Relaxed structures: Ru5Si3

One point defect at a time was put into Ru5Si3: Ru vacancy (14-fold site); Si-on-Ru antisite (14-fold site); H interstitial. The perfect cell has 32 atoms. Its lattice was held, and the atoms relaxed.

Ru5Si3 (P63/mcm), relaxed in r2SCAN+SOC:
{"group": "P6_3/mcm", "cell": {"a": 6.847, "c": 5.186}, "sites": [["Ru", "4d", "1/3", "2/3", 0], ["Ru", "6g", 0, 0.251, 0.25], ["Si", "6g", 0, 0.3969, 0.75]]}

A neutral Ru vacancy (14-fold site) in Ru5Si3 (P63/mcm), 32-atom cell, relaxed in r2SCAN:
{"group": "P312", "cell": {"a": 6.846, "c": 10.372}, "sites": [["Ru", "1d", "1/3", "2/3", 0.5], ["Ru", "1e", "2/3", "1/3", 0], ["Ru", "1f", "2/3", "1/3", 0.5], ["Ru", "2h", "1/3", "2/3", 0.2407], ["Ru", "2i", "2/3", "1/3", 0.247], ["Ru", "6l", 0.0016, 0.2528, 0.6286], ["Ru", "6l", 0.2492, 0.0054, 0.1167], ["Si", "6l", 0.0122, 0.4057, 0.8829], ["Si", "6l", 0.3979, 0.0008, 0.3722]]}

A neutral Ru vacancy (14-fold site) in Ru5Si3 (P63/mcm), 32-atom cell, relaxed in PBEsol:
{"group": "P312", "cell": {"a": 6.823, "c": 10.346}, "sites": [["Ru", "1d", "1/3", "2/3", 0.5], ["Ru", "1e", "2/3", "1/3", 0], ["Ru", "1f", "2/3", "1/3", 0.5], ["Ru", "2h", "1/3", "2/3", 0.2409], ["Ru", "2i", "2/3", "1/3", 0.247], ["Ru", "6l", 0.0016, 0.2493, 0.6284], ["Ru", "6l", 0.2472, 0.0061, 0.1181], ["Si", "6l", 0.0131, 0.4069, 0.8839], ["Si", "6l", 0.399, 0.0008, 0.372]]}

A neutral Si-on-Ru antisite (14-fold site) in Ru5Si3 (P63/mcm), 32-atom cell, relaxed in r2SCAN:
{"group": "P3", "cell": {"a": 6.846, "c": 10.372}, "sites": [["Ru", "1a", 0, 0, 0.006], ["Ru", "1a", 0, 0, 0.253], ["Ru", "1a", 0, 0, 0.4998], ["Ru", "1a", 0, 0, 0.752], ["Ru", "1c", "2/3", "1/3", 0.2257], ["Ru", "1c", "2/3", "1/3", 0.4935], ["Ru", "1c", "2/3", "1/3", 0.759], ["Ru", "3d", 0.0427, 0.6505, 0.908], ["Ru", "3d", 0.0775, 0.4107, 0.6214], ["Ru", "3d", 0.0845, 0.6662, 0.3688], ["Ru", "3d", 0.0999, 0.4259, 0.1313], ["Si", "1c", "2/3", "1/3", 0.9928], ["Si", "3d", 0.3199, 0.0352, 0.8601], ["Si", "3d", 0.3286, 0.2642, 0.1301], ["Si", "3d", 0.3353, 0.0652, 0.3762], ["Si", "3d", 0.3363, 0.2714, 0.6214]]}

A neutral Si-on-Ru antisite (14-fold site) in Ru5Si3 (P63/mcm), 32-atom cell, relaxed in PBEsol:
{"group": "P3", "cell": {"a": 6.823, "c": 10.346}, "sites": [["Ru", "1a", 0, 0, 0.0052], ["Ru", "1a", 0, 0, 0.2531], ["Ru", "1a", 0, 0, 0.4996], ["Ru", "1a", 0, 0, 0.751], ["Ru", "1c", "2/3", "1/3", 0.2265], ["Ru", "1c", "2/3", "1/3", 0.4934], ["Ru", "1c", "2/3", "1/3", 0.7585], ["Ru", "3d", 0.0462, 0.6501, 0.908], ["Ru", "3d", 0.0799, 0.413, 0.62], ["Ru", "3d", 0.0877, 0.6665, 0.3698], ["Ru", "3d", 0.1016, 0.4275, 0.1325], ["Si", "1c", "2/3", "1/3", 0.9925], ["Si", "3d", 0.3188, 0.0361, 0.8601], ["Si", "3d", 0.3282, 0.2632, 0.1296], ["Si", "3d", 0.3354, 0.0661, 0.3758], ["Si", "3d", 0.3364, 0.2709, 0.6221]]}

A neutral H interstitial in Ru5Si3 (P63/mcm), 32-atom cell, relaxed in r2SCAN:
{"group": "P-31m", "cell": {"a": 6.846, "c": 10.372}, "sites": [["H", "1a", 0, 0, 0], ["Ru", "2c", "1/3", "2/3", 0], ["Ru", "2d", "1/3", "2/3", 0.5], ["Ru", "4h", "1/3", "2/3", 0.2499], ["Ru", "6k", 0, 0.2493, 0.8757], ["Ru", "6k", 0, 0.2525, 0.3743], ["Si", "6k", 0, 0.3964, 0.6239], ["Si", "6k", 0, 0.3993, 0.1266]]}

A neutral H interstitial in Ru5Si3 (P63/mcm), 32-atom cell, relaxed in PBEsol:
{"group": "P-31m", "cell": {"a": 6.823, "c": 10.346}, "sites": [["H", "1a", 0, 0, 0], ["Ru", "2c", "1/3", "2/3", 0], ["Ru", "2d", "1/3", "2/3", 0.5], ["Ru", "4h", "1/3", "2/3", 0.25], ["Ru", "6k", 0, 0.2469, 0.8755], ["Ru", "6k", 0, 0.249, 0.3749], ["Si", "6k", 0, 0.3974, 0.6241], ["Si", "6k", 0, 0.3998, 0.1264]]}

A neutral H interstitial in Ru5Si3 (P63/mcm), 32-atom cell, relaxed in r2SCAN+SOC:
{"group": "P-31m", "cell": {"a": 6.847, "c": 10.371}, "sites": [["H", "1a", 0, 0, 0], ["Ru", "2c", "1/3", "2/3", 0], ["Ru", "2d", "1/3", "2/3", 0.5], ["Ru", "4h", "1/3", "2/3", 0.2499], ["Ru", "6k", 0, 0.2494, 0.8761], ["Ru", "6k", 0, 0.2526, 0.3745], ["Si", "6k", 0, 0.3963, 0.6239], ["Si", "6k", 0, 0.3992, 0.1267]]}
